Ir4BSi (C2/m)

Ir4BSi was built from Pt4BSi (C2/m) by replacing Pt by Ir.

Method
Our DFT code relaxed the cell in r2SCAN, with our DFT code's soft PAW datasets, plane waves to 500 eV, Gaussian smearing of 0.1 eV. A copy was also relaxed with the hybrid HSE06 (our DFT code) and PBEsol (our DFT code).

Computing times, on virtual CPUs of a shared AMD EPYC server
Method | k-points | One run
r2SCAN (our DFT code) | 10×10×7 | 82 s on 1 CPU
PBEsol (our DFT code) | 10×10×7 | 51 s on 1 CPU
r2SCAN+rVV10 (our DFT code) | 10×10×7 | 42 s on 1 CPU
HSE06 (our DFT code) | 8×8×6 | 74 s on 4 CPUs
RPA@r2SCAN (VASP) | n/a | not given
One run is the wall time to compute the 6-atom cell from scratch, at fixed geometry with those k-points, plus any analysis of its bands, orbitals and charges, which differs between methods. The RPA's time for a cell covers about twenty starts of its program, on the primitive cell and several k-meshes, which count as one run.

A machine-learned potential finds that this structure, once disturbed, distorts and gains at least 75 meV per atom. HSE06 tends to make a metal's bands too wide and its moments too large, so a GGA is often nearer to measurement. The density of states is a broadened average over interpolated bands, and can be 20% or more from the value at the Fermi level itself.

Properties
Method | Formation energy (eV/atom) | Volume per atom (Å³) | Density of states at E_F (states/eV per atom) | Highest phonon at Γ (cm⁻¹)
r2SCAN | −0.249 | 13.71 | 0.54 | n/a
HSE06 | −0.317 | 13.52 | 0.36 | n/a
PBEsol | −0.193 | 13.56 | 0.61 | 736

It has no band gap in r2SCAN, and the states at the Fermi level are mainly Ir d. It has none in HSE06 either. The machine-learned potential MACE-MPA-0 disagrees on the highest TO phonon at Γ, giving 524 cm⁻¹.

Stability
At 0 K, PBEsol finds it unstable, with imaginary vibration at the zone centre (down to 307i cm⁻¹). The RPA's numerical error is about 5 meV per atom in a crystal with a clear gap and 15 in one without, or at times three times that, so it doesn't resolve smaller differences. In RPA@r2SCAN (VASP), at the r2SCAN geometry, this crystal's formation energy from the elements is −0.159 eV/atom.

Structure
data_Ir4BSi
_symmetry_space_group_name_H-M 'C2/m'
_symmetry_Int_Tables_number 12
_cell_length_a 5.561
_cell_length_b 5.73
_cell_length_c 5.313
_cell_angle_alpha 90
_cell_angle_beta 103.68
_cell_angle_gamma 90
loop_
_atom_site_label
_atom_site_fract_x
_atom_site_fract_y
_atom_site_fract_z
B1 0 0.5 0.5
Si1 0 0 0
Ir1 0.3054 0.2558 0.2671